Relaxed structures: La3AuAl3Si2

One point defect at a time was put into La3AuAl3Si2: Al vacancy; La-on-Al antisite; Al-on-Si antisite. The perfect cell has 27 atoms. Its lattice was held, and the atoms relaxed.

La3AuAl3Si2 (P31m), relaxed in r2SCAN:
{"group": "P31m", "cell": {"a": 7.294, "c": 4.44}, "sites": [["Al", "3c", 0, 0.7704, 0.5], ["Au", "1a", 0, 0, 0.0001], ["La", "3c", 0, 0.4174, 0], ["Si", "2b", "1/3", "2/3", 0.4999]]}

La3AuAl3Si2 (P31m), relaxed in PBEsol:
{"group": "P31m", "cell": {"a": 7.197, "c": 4.397}, "sites": [["Al", "3c", 0, 0.2339, 0.4998], ["Au", "1a", 0, 0, 0.9996], ["La", "3c", 0, 0.5816, 0.0002], ["Si", "2b", "1/3", "2/3", 0.5001]]}

A neutral Al vacancy in La3AuAl3Si2 (P31m), 27-atom cell, relaxed in r2SCAN:
26
Lattice="7.2936 0 4.4398 -3.6468 6.3165 4.4398 -3.6468 -6.3165 4.4398" pbc="T T T"
Al -1.401 0 2.139
Al 0.873 -1.561 2.257
Al 0.873 1.561 2.257
La -1.576 -2.592 4.359
La 3.116 0 4.4
La -1.576 2.592 4.359
Au 0.08 0 4.529
Si 3.473 -2.253 6.632
Al 0.836 -1.526 6.648
Al 0.836 1.526 6.648
Si 3.473 2.253 6.632
Si -0.187 -4.038 6.712
Si -3.707 -2.043 6.655
Al -1.74 0 6.692
Si -3.707 2.043 6.655
Si -0.187 4.038 6.712
Au -7.065 0 8.818
Au 0.207 0 8.81
La 3.147 0 8.755
La 2.081 -3.756 8.921
La -1.608 -2.485 8.939
La -1.608 2.485 8.939
La 2.081 3.756 8.921
La -4.152 0 9.052
Al 0.925 -1.408 11.075
Al 0.925 1.408 11.075

A neutral Al vacancy in La3AuAl3Si2 (P31m), 27-atom cell, relaxed in PBEsol:
26
Lattice="7.1969 0 4.3966 -3.5984 6.2327 4.3966 -3.5984 -6.2327 4.3966" pbc="T T T"
Al -1.601 0 2.111
Al 0.83 -1.53 2.237
Al 0.83 1.53 2.237
La -1.564 -2.576 4.335
La 3.078 0 4.277
La -1.564 2.576 4.335
Au 0.029 0 4.447
Si 3.524 -2.08 6.546
Si 3.524 2.08 6.546
Si -0.155 -3.955 6.633
Si -3.634 -2.041 6.615
Al 0.867 -1.478 6.567
Al -1.737 0 6.646
Al 0.867 1.478 6.567
Si -3.634 2.041 6.615
Si -0.155 3.955 6.633
Au 0.162 0 8.72
La 2.078 -3.653 8.79
Au -7.031 0 8.79
La 3.087 0 8.754
La 2.078 3.653 8.79
La -1.565 -2.493 8.877
La -1.565 2.493 8.877
La -4.097 0 8.954
Al 0.917 -1.397 10.982
Al 0.917 1.397 10.982

A neutral La-on-Al antisite in La3AuAl3Si2 (P31m), 27-atom cell, relaxed in r2SCAN:
27
Lattice="7.2936 0 4.4398 -3.6468 6.3165 4.4398 -3.6468 -6.3165 4.4398" pbc="T T T"
Al -1.659 0 2.121
Al 0.816 -1.497 2.247
Al 0.816 1.497 2.247
La -1.558 -2.589 4.397
La 3.036 0 4.388
La -1.558 2.589 4.397
Au 0.004 0 4.485
Si 3.625 -2.111 6.612
Al 0.863 -1.468 6.639
Al 0.863 1.468 6.639
Si 3.625 2.111 6.612
Si -0.154 -4.034 6.669
Si -3.692 -2.065 6.683
Al -1.708 0 6.726
Si -3.692 2.065 6.683
Si -0.154 4.034 6.669
Au 0.179 0 8.804
La 3.132 0 8.824
La 2.158 -3.641 8.907
La -1.539 -2.613 8.883
Au -7.114 0 8.945
La -1.539 2.613 8.883
La 2.158 3.641 8.907
La -4.197 0 8.973
Al 0.965 -1.464 11.097
Al 0.965 1.464 11.097
La -1.936 0 11.154

A neutral La-on-Al antisite in La3AuAl3Si2 (P31m), 27-atom cell, relaxed in PBEsol:
27
Lattice="7.1969 0 4.3966 -3.5984 6.2327 4.3966 -3.5984 -6.2327 4.3966" pbc="T T T"
Al -1.668 0 2.106
Al 0.816 -1.514 2.224
Al 0.816 1.514 2.224
La 3.016 0 4.325
La -1.546 -2.565 4.353
Au 0 0 4.429
La -1.546 2.565 4.353
Si 3.593 -2.067 6.541
Si 3.593 2.067 6.541
Si -0.153 -3.959 6.609
Si -3.622 -2.044 6.621
Al 0.871 -1.459 6.572
Al 0.871 1.459 6.572
Si -3.622 2.044 6.621
Si -0.153 3.959 6.609
Al -1.715 0 6.653
Au 0.163 0 8.719
La 2.121 -3.581 8.803
La -1.53 -2.576 8.82
La 3.093 0 8.751
La -1.53 2.576 8.82
La 2.121 3.581 8.803
Au -7.024 0 8.863
La -4.12 0 8.897
Al 0.945 -1.463 10.992
La -1.931 0 11.047
Al 0.945 1.463 10.992

A neutral Al-on-Si antisite in La3AuAl3Si2 (P31m), 27-atom cell, relaxed in r2SCAN:
{"group": "R3", "cell": {"a": 12.633, "c": 13.319}, "sites": [["Al", "3a", 0, 0, 0.4998], ["Al", "9b", 0.0636, 0.8104, 0.8346], ["Al", "9b", 0.0727, 0.5861, 0.8324], ["Al", "9b", 0.0807, 0.5858, 0.1667], ["Au", "9b", 0.0014, 0.6672, 0.3336], ["La", "9b", 0.19, 0.4695, 0.6661], ["La", "9b", 0.1927, 0.4726, 0.3409], ["La", "9b", 0.1949, 0.0569, 0.326], ["Si", "3a", 0, 0, 0.1623], ["Si", "3a", 0, 0, 0.8373], ["Si", "9b", 0.0161, 0.3428, 0.1665]]}

A neutral Al-on-Si antisite in La3AuAl3Si2 (P31m), 27-atom cell, relaxed in PBEsol:
{"group": "R3", "cell": {"a": 12.465, "c": 13.19}, "sites": [["Al", "3a", 0, 0, 0.4998], ["Al", "9b", 0.0745, 0.8197, 0.8334], ["Al", "9b", 0.0779, 0.5882, 0.8334], ["Al", "9b", 0.0785, 0.5866, 0.1667], ["Au", "9b", 0.0007, 0.6673, 0.6668], ["La", "9b", 0.1924, 0.4725, 0.6665], ["La", "9b", 0.1925, 0.4717, 0.3366], ["La", "9b", 0.1932, 0.4711, 0.9968], ["Si", "3a", 0, 0, 0.1657], ["Si", "3a", 0, 0, 0.8343], ["Si", "9b", 0.0046, 0.3362, 0.1667]]}
